Relaxed structures: KCaCO3F

Films of KCaCO3F with (11-20) faces were cut to different thicknesses. Each has the bulk's composition, and bare surfaces. The in-plane lattice was held at the bulk's, and all atoms relaxed.

KCaCO3F (P-6m2), relaxed in PBE (Quantum ESPRESSO):
{"group": "P-6m2", "cell": {"a": 5.153, "c": 4.494}, "sites": [["C", "1f", "2/3", "1/3", 0.5], ["Ca", "1d", "1/3", "2/3", 0.5], ["F", "1c", "1/3", "2/3", 0], ["K", "1a", 0, 0, 0], ["O", "3k", 0.377, 0.1885, 0.5]]}

The (11-20) surface of KCaCO3F (P-6m2), 5.2 Å film, relaxed in PBE (Quantum ESPRESSO):
14
Lattice="4.4939 0 0 0 8.9248 0 0 0 17.8223" pbc="T T F"
O 2.247 8.168 6.681
K 0 4.528 7.469
F 0 1.705 7.605
O 2.247 6.124 7.66
C 2.247 7.422 7.703
Ca 2.247 1.251 7.858
O 2.247 3.526 8.906
O 2.247 7.988 8.916
Ca 2.247 5.714 9.964
C 2.247 2.96 10.12
O 2.247 1.662 10.163
F 0 6.167 10.218
K 0 0.066 10.353
O 2.247 3.705 11.141

The (11-20) surface of KCaCO3F (P-6m2), 7.7 Å film, relaxed in PBE (Quantum ESPRESSO):
21
Lattice="4.4939 0 0 0 8.9248 0 0 0 20.4004" pbc="T T F"
O 2.247 8.159 6.574
K 0 4.619 7.643
O 2.247 6.134 7.627
C 2.247 7.423 7.607
F 0 1.716 7.664
Ca 2.247 1.229 7.819
O 2.247 8.029 8.802
O 2.247 3.595 9.075
O 2.247 1.657 10.2
C 2.247 2.963 10.2
F 0 5.894 10.2
Ca 2.247 5.987 10.2
K 0 8.788 10.2
O 2.247 3.595 11.325
O 2.247 8.029 11.598
Ca 2.247 1.229 12.581
F 0 1.716 12.736
K 0 4.619 12.757
O 2.247 6.134 12.773
C 2.247 7.423 12.793
O 2.247 8.159 13.826

The (11-20) surface of KCaCO3F (P-6m2), 10.3 Å film, relaxed in PBE (Quantum ESPRESSO):
28
Lattice="4.4939 0 0 0 8.9248 0 0 0 22.9784" pbc="T T F"
O 2.247 8.131 6.626
F 0 1.693 7.639
K 0 4.601 7.594
O 2.247 6.127 7.707
C 2.247 7.418 7.672
Ca 2.247 1.22 7.826
O 2.247 3.522 8.922
O 2.247 8.037 8.861
C 2.247 2.97 10.09
O 2.247 1.676 10.201
F 0 5.949 10.239
Ca 2.247 5.997 10.183
K 0 8.878 10.344
O 2.247 3.692 11.161
O 2.247 8.154 11.817
K 0 4.416 12.634
F 0 1.487 12.739
Ca 2.247 1.534 12.796
O 2.247 6.138 12.778
C 2.247 7.432 12.888
O 2.247 3.575 14.118
O 2.247 7.985 14.056
Ca 2.247 5.683 15.153
O 2.247 1.665 15.272
C 2.247 2.956 15.306
F 0 6.155 15.339
K 0 0.139 15.384
O 2.247 3.668 16.353

The (11-20) surface of KCaCO3F (P-6m2), 12.9 Å film, relaxed in PBE (Quantum ESPRESSO):
35
Lattice="4.4939 0 0 0 8.9248 0 0 0 25.5565" pbc="T T F"
O 2.247 8.151 6.594
K 0 4.61 7.605
C 2.247 7.423 7.631
F 0 1.708 7.661
O 2.247 6.131 7.653
Ca 2.247 1.225 7.831
O 2.247 8.03 8.825
O 2.247 3.563 9.002
O 2.247 1.671 10.213
C 2.247 2.969 10.151
F 0 5.922 10.21
Ca 2.247 5.969 10.16
K 0 8.857 10.284
O 2.247 3.649 11.249
O 2.247 8.09 11.662
F 0 1.494 12.778
Ca 2.247 1.504 12.778
K 0 4.491 12.778
O 2.247 6.148 12.778
C 2.247 7.437 12.778
O 2.247 8.09 13.895
O 2.247 3.649 14.308
O 2.247 1.671 15.343
F 0 5.922 15.347
K 0 8.857 15.273
C 2.247 2.969 15.406
Ca 2.247 5.969 15.396
O 2.247 3.563 16.554
O 2.247 8.03 16.731
Ca 2.247 1.225 17.725
F 0 1.708 17.895
O 2.247 6.131 17.903
C 2.247 7.423 17.925
K 0 4.61 17.952
O 2.247 8.151 18.962
